Monoclinic NaLiTiCoO4 from first principles

This crystal was modelled from NaLiCo2O4 (C2/m; itself made from NaCoO2 by substitution) by replacing 50% of the Co by Ti in an ordered pattern.

Structure relaxed by PBE in the program VASP. Relaxed separately: the machine-learned potential PET-OMat-S.

Computing times, on virtual CPUs of a shared server
Method | k-points | One run
PBE (VASP) | 13×13×8 | 3.7 min on 16 CPUs
PET-OMat-S | n/a | under 1 s on 1 CPU
One run is the wall time to compute the 8-atom cell from scratch, at fixed geometry with those k-points, plus any analysis of its bands, orbitals and charges, which differs between methods.

The spins were started parallel, and another order may lie lower.

The crystal is monoclinic (Cm). Its primitive cell in extended XYZ format, in Å:
8
Lattice="5.1964 -1.4845 0.0735 5.1964 1.4845 0.0735 -0.719 0 5.257" pbc="T T T"
Li 0.111 0 0.133
O 3.688 0 0.714
O 1.234 0 1.832
O 8.328 0 3.213
O 5.965 0 4.856
Na 4.856 0 2.812
Ti 7.635 0 1.349
Co 2.041 0 4.004

Na has 6 O at 2.30 to 2.40 Å; Li has 5 O at 2.04 to 2.25 Å; Ti has 6 O at 1.99 to 2.02 Å.

At 0 K, PET-OMat-S finds it unstable, with imaginary vibration at the zone centre (down to 99i cm⁻¹).

Method | Band gap (eV) | Formation energy (eV/atom) | Spin moment per atom (μB) | Volume per atom (Å³)
PBE | 0.21 | −2.036 | 0.37 | 10.16
PET-OMat-S | n/a | n/a | n/a | 10.29

The PBE gap is so narrow that the bands may be crossed or inverted.